Relaxed structures: SiO2

The outermost plane of O on both faces of a (010) film of SiO2 was replaced by S or Se. The film has 24 atoms in its cell. They relaxed, at the in-plane lattice that an earlier step gave it.

A (010) film of SiO2, about 9 Å thick, relaxed in PBE (VASP):
24
Lattice="8.4209 -0.0014 0 -0.1226 5.099 0 0 0 21.0048" pbc="T T F"
O 5.402 1.756 6.677
O 8.099 1.982 7.424
O 1.865 3.683 7.603
Si 1.168 2.262 7.747
Si 6.378 2.118 7.81
O 2.161 1.126 8.207
O 6.437 3.64 8.481
Si 2.423 4.726 8.773
O 3.993 4.62 9.013
O 6.327 1.125 9.178
Si 5.603 4.726 9.319
O 1.523 4.359 10.066
O 5.734 4.358 10.939
Si 1.392 4.727 11.685
O 2.116 1.126 11.827
O 8.203 4.619 11.992
Si 6.634 4.725 12.231
O 2.226 3.641 12.524
O 6.372 1.126 12.798
Si 2.167 2.118 13.195
Si 5.379 2.261 13.258
O 6.076 3.682 13.402
O 3.888 1.982 13.581
O 1.192 1.756 14.328

A (010) film of SiO2, about 9 Å thick, with S for the outermost O, relaxed in PBE (VASP):
24
Lattice="8.4209 -0.0014 0 -0.1226 5.099 0 0 0 20.6286" pbc="T T F"
S 5.199 1.725 5.983
O 8.131 1.967 7.156
Si 6.4 2.126 7.497
O 1.836 3.705 7.472
Si 1.182 2.261 7.558
O 2.159 1.143 8.092
O 6.463 3.631 8.212
Si 2.439 4.735 8.629
O 4.016 4.6 8.8
O 6.325 1.125 8.855
Si 5.633 4.721 9.052
O 1.597 4.383 9.959
O 5.808 4.383 10.67
Si 1.422 4.721 11.576
O 2.114 1.126 11.773
O 8.226 4.6 11.829
Si 6.65 4.734 12
O 2.253 3.631 12.416
O 6.369 1.142 12.537
Si 2.19 2.126 13.132
Si 5.392 2.26 13.07
O 6.047 3.704 13.156
O 3.921 1.968 13.473
S 0.988 1.726 14.646

A (010) film of SiO2, about 9 Å thick, with Se for the outermost O, relaxed in PBE (VASP):
24
Lattice="8.4209 -0.0014 0 -0.1226 5.099 0 0 0 20.6286" pbc="T T F"
Se 5.114 1.71 5.807
O 8.146 1.966 7.093
Si 6.414 2.127 7.438
Si 1.189 2.258 7.541
O 1.817 3.715 7.506
O 2.139 1.149 8.143
O 6.469 3.629 8.158
Si 2.444 4.738 8.655
O 6.335 1.122 8.791
O 4.026 4.603 8.784
Si 5.647 4.719 9.01
O 1.642 4.385 10.008
O 5.852 4.384 10.621
Si 1.436 4.72 11.619
O 2.124 1.123 11.838
O 8.236 4.602 11.845
Si 6.654 4.737 11.974
O 6.35 1.148 12.486
O 2.258 3.63 12.471
Si 5.399 2.257 13.087
O 6.028 3.714 13.122
Si 2.203 2.128 13.191
O 3.935 1.967 13.536
Se 0.904 1.711 14.821
